CsVSe3 (C2221)

The starting structure is a calculated one from the Open Quantum Materials Database.

Structure relaxed by r2SCAN in our DFT code. Relaxed separately: PBEsol (our DFT code) and the machine-learned potential PET-OMat-S.

Computing times, on virtual CPUs of a shared AMD EPYC server
Method | k-points | One run
r2SCAN (our DFT code) | 5×5×6 | 3.1 min on 1 CPU
PBEsol (our DFT code) | 5×5×6 | 95 s on 1 CPU
r2SCAN+SOC (our DFT code) | 5×5×6 | 5.7 min on 8 CPUs
M06-SX (VASP) | 3×3×3 | not given
HSE06 (our DFT code) | 5×5×6 | 97 s on 8 CPUs
PET-OMat-S | n/a | under 1 s on 1 CPU
PBEsol+DMFT (w2dynamics) | 6×6×6 | not given
One run is the wall time to compute the 10-atom cell from scratch, at fixed geometry with those k-points, plus any analysis of its bands, orbitals and charges, which differs between methods. DMFT's k-points and times are for primitive cells, which can have fewer atoms, and one run covers its bands and all the iterations of its loop.

The crystal is orthorhombic (C2221). Its primitive cell in fractional coordinates:
a, b, c = 7.667, 7.667, 5.766 Å; α, β, γ = 90°, 90°, 120.34°
V 0.5534 0.5534 0
V 0.4466 0.4466 0.5
Se 0.3532 0.6468 0.25
Se 0.6468 0.3532 0.75
Se 0.8042 0.6588 0.2732
Se 0.1958 0.3412 0.7732
Se 0.6588 0.8042 0.7268
Se 0.3412 0.1958 0.2268
Cs 0.8252 0.1748 0.25
Cs 0.1748 0.8252 0.75

Formation energy (eV/atom): r2SCAN gives −1.031, PBEsol gives −0.886, PET-OMat-S gives −0.868
Volume per atom (Å³): r2SCAN gives 29.25, PBEsol gives 27.29, PET-OMat-S gives 30.96
Bulk modulus (GPa): PBEsol gives 21
Shear modulus (GPa): PBEsol gives 12
Debye temperature from elasticity (K): PBEsol gives 168
Highest TO phonon at Γ (cm⁻¹): r2SCAN gives 375, PBEsol gives 381, PET-OMat-S gives 380

It has no band gap in r2SCAN. It has none in HSE06 either. MN12-L in the program VASP has no result, as it failed a test of convergence. Dynamical mean-field theory (PBEsol+DMFT in w2dynamics; U = 4.9 eV and J = 0.64 eV on V d; a static U of 3 eV on Se p) describes the paramagnet at 600 K. Such results depend on U and J, and some true Mott insulators stay metals. The paramagnet is a Fermi liquid. It has a mass enhancement of 1.1 and no large unscreened d moment.

At 0 K, r2SCAN finds no imaginary vibration at the zone centre, though the hybrid HSE06 in our DFT code finds it unstable, with imaginary vibration at the zone centre (down to 90i cm⁻¹).